Relaxed structures: Si3CSn2

One point defect at a time was put into Si3CSn2: Si vacancy (next to 4 Si); C-on-Si antisite (next to 1 C); Si interstitial. The perfect cell has 24 atoms. Its lattice was held, and the atoms relaxed.

Si3CSn2 (P3m1), relaxed in PBEsol (VASP):
{"group": "P3m1", "cell": {"a": 3.857, "c": 9.638}, "sites": [["C", "1b", "1/3", "2/3", 0.9462], ["Si", "1a", 0, 0, 0.2267], ["Si", "1a", 0, 0, 0.4684], ["Si", "1b", "1/3", "2/3", 0.1433], ["Sn", "1c", "2/3", "1/3", 0.5862], ["Sn", "1c", "2/3", "1/3", 0.8793]]}

A neutral Si vacancy (next to 4 Si) in Si3CSn2 (P3m1), 24-atom cell, relaxed in PBEsol (VASP):
{"group": "P3m1", "cell": {"a": 7.715, "c": 9.638}, "sites": [["C", "1c", "2/3", "1/3", 0.9556], ["C", "3d", 0.1652, 0.3304, 0.9603], ["Si", "1a", 0, 0, 0.261], ["Si", "1c", "2/3", "1/3", 0.1522], ["Si", "3d", 0.002, 0.501, 0.2398], ["Si", "3d", 0.1619, 0.3238, 0.1581], ["Si", "3d", 0.5052, 0.0105, 0.4814], ["Sn", "1b", "1/3", "2/3", 0.594], ["Sn", "1b", "1/3", "2/3", 0.892], ["Sn", "3d", 0.276, 0.138, 0.5831], ["Sn", "3d", 0.3315, 0.1658, 0.8835]]}

A neutral C-on-Si antisite (next to 1 C) in Si3CSn2 (P3m1), 24-atom cell, relaxed in PBEsol (VASP):
{"group": "P3m1", "cell": {"a": 7.715, "c": 9.638}, "sites": [["C", "1a", 0, 0, 0.143], ["C", "1a", 0, 0, 0.9811], ["C", "3d", 0.5002, 0.0004, 0.9466], ["Si", "1b", "1/3", "2/3", 0.2295], ["Si", "1b", "1/3", "2/3", 0.4747], ["Si", "3d", 0.2915, 0.1457, 0.2155], ["Si", "3d", 0.3196, 0.1598, 0.4591], ["Si", "3d", 0.5008, 0.0015, 0.1445], ["Sn", "1c", "2/3", "1/3", 0.562], ["Sn", "1c", "2/3", "1/3", 0.8696], ["Sn", "3d", 0.1643, 0.3286, 0.8889], ["Sn", "3d", 0.1646, 0.3292, 0.5922]]}

A neutral Si interstitial in Si3CSn2 (P3m1), 24-atom cell, relaxed in PBEsol (VASP):
25
Lattice="3.8574 -6.6812 0 -7.7148 0 0 0 0 -9.6381" pbc="T T T"
C 0.022 -4.464 -9.153
C -3.815 -4.436 -9.147
C -1.921 -1.155 -9.148
C -5.772 -1.119 -9.147
Sn 1.964 -5.585 -8.624
Sn -1.905 -5.571 -8.51
Sn -3.854 -2.226 -8.478
Sn 0.017 -2.242 -8.511
Sn 1.808 -5.496 -5.814
Sn -2.049 -5.994 -5.722
Sn -3.534 -2.412 -5.669
Sn 0.291 -1.93 -5.719
Si -1.506 -3.601 -4.632
Si -5.62 -3.315 -4.498
Si -3.794 -0.154 -4.497
Si -3.867 -5.137 -4.052
Si -1.344 -0.761 -4.05
Si -1.906 -3.351 -2.31
Si 0.018 -6.672 -2.182
Si 1.932 -3.359 -2.183
Si -7.67 -0.023 -2.169
Si -3.823 -4.445 -1.398
Si -0.021 -4.44 -1.406
Si -5.739 -1.14 -1.392
Si -1.917 -1.144 -1.398
